Crystal record: TiHf2S4Se2 (P-3m1)

This crystal was derived from TiSn2S4Se2 (P-3m1; itself made from SnS2 by substitution) by replacing Sn by Hf.

Method
GPAW relaxed the cell in PBE+D3(BJ), with GPAW's PBE PAW data sets, plane waves to 550 eV, Gaussian smearing of 0.1 eV, D3(BJ) dispersion. That geometry also served for the hybrid HSEsol (VASP) and r2SCAN+rVV10 (VASP).

Computing times, on virtual CPUs of a shared server
Method | k-points | One run
PBE+D3(BJ) (GPAW) | 11×11×2 | 2.9 min on 2 CPUs
r2SCAN+rVV10 (VASP) | 11×11×2 | not given
HSEsol (VASP) | 6×6×1 | not given
One run is the wall time to compute the 9-atom cell from scratch, at fixed geometry with those k-points, plus any analysis of its bands, orbitals and charges, which differs between methods.

The formation energy's elemental references include the S8 molecule.

Structure
data_TiHf2S4Se2
_symmetry_space_group_name_H-M 'P-3m1'
_symmetry_Int_Tables_number 164
_cell_length_a 3.573
_cell_length_b 3.573
_cell_length_c 17.36
_cell_angle_alpha 90
_cell_angle_beta 90
_cell_angle_gamma 120
loop_
_atom_site_label
_atom_site_fract_x
_atom_site_fract_y
_atom_site_fract_z
S1 0.6667 0.3333 0.0772
S2 0.3333 0.6667 0.237
Ti1 0 0 0
Se1 0.6667 0.3333 0.4168
Hf1 0 0 0.3204

Hf has 3 S at 2.52 and 3 Se at 2.66 Å; Ti has 6 S at 2.46 Å.

Properties
Property | Method and value
Band gap (eV) | PBE+D3(BJ) gives 0.03, HSEsol gives 0.55, r2SCAN+rVV10 gives 0.12
Formation energy (eV/atom) | PBE+D3(BJ) gives −1.457
Volume per atom (Å³) | PBE+D3(BJ) gives 21.33

G0W0@PBE in the program VASP has no result, as it needs a gap in the underlying bands, and they have none.